FeC2N2SeS (Cm)

This crystal was modelled from NiC2N2S2 (C2/m) by replacing 50% of the S by Se in an ordered pattern, then replacing Ni by Fe.

Our DFT code relaxed the cell in r2SCAN+rVV10, with our DFT code's soft PAW datasets, plane waves to 500 eV, Gaussian smearing of 0.1 eV. That geometry also served for the hybrid HSE06 (our DFT code). A copy was also relaxed with rVV10 (our DFT code).

Computing times, on virtual CPUs of a shared AMD EPYC server
Method | k-points | One run
r2SCAN+rVV10 (our DFT code) | 11×11×6 | 2.6 min on 2 CPUs
rVV10 (our DFT code) | 11×11×6 | 3.6 min on 1 CPU
r2SCAN (our DFT code) | 11×11×6 | 2.6 min on 2 CPUs
HSE06 (our DFT code) | 6×6×4 | 80 s on 4 CPUs
PBEsol+DMFT (w2dynamics) | 10×10×6 | not given
One run is the wall time to compute the 7-atom cell from scratch, at fixed geometry with those k-points, plus any analysis of its bands, orbitals and charges, which differs between methods. DMFT's k-points and times are for primitive cells, which can have fewer atoms, and one run covers its bands and all the iterations of its loop.

The formation energy's elemental references include diamond-cubic C and the S8 molecule. Bulk FeC2N2SeS was computed with parallel spins. At its relaxed geometry under rVV10, the lower of two antiparallel starts ends about 30 meV per magnetic atom lower, so the moment, gap and stability given are not the ground state's.

The crystal is monoclinic (Cm). Its primitive cell in POSCAR format:
FeC2N2SeS
1.0
-1.882 -5.331 -0.1074
1.882 -5.331 -0.1074
0 1.1639 6.0492
C N Se S Fe
2 2 1 1 1
Direct
0.2396 0.2396 0.7843
0.7552 0.7552 0.2129
0.1415 0.1415 0.8394
0.8563 0.8563 0.1676
0.3942 0.3942 0.7136
0.612 0.612 0.2727
0.0013 0.0013 0.0095

Band gap (eV): r2SCAN+rVV10 gives 0.42, HSE06 gives 2.46, rVV10 gives 0.00
Formation energy (eV/atom): r2SCAN+rVV10 gives 0.137, rVV10 gives 0.181
Spin moment per atom (μB): r2SCAN+rVV10 gives 0.57, HSE06 gives 0.57, rVV10 gives 0.57
Volume per atom (Å³): r2SCAN+rVV10 gives 17.27, rVV10 gives 17.45

In r2SCAN+rVV10 the valence edge is mainly Fe d; the conduction edge is mainly Fe d. Local-orbital LDA in the program CP2K has no result, as it didn't converge within the allowed steps. Dynamical mean-field theory (PBEsol+DMFT in w2dynamics; U = 7.2 eV and J = 0.82 eV on Fe d; a static U of 6 eV on N p and 3 eV on S p and 3 eV on Se p) describes the paramagnet at 600 K. Such results depend on U and J, and a gap is typically 0.6 eV off. The paramagnet is an insulator, whose states are 84% Fe d just below the gap and 74% just above. It has a gap of about 1.9 eV and unscreened d moments of up to 3.8 μB.

At 0 K, r2SCAN+rVV10 finds no imaginary vibration at the zone centre. In r2SCAN+rVV10 it is unstable against its elements.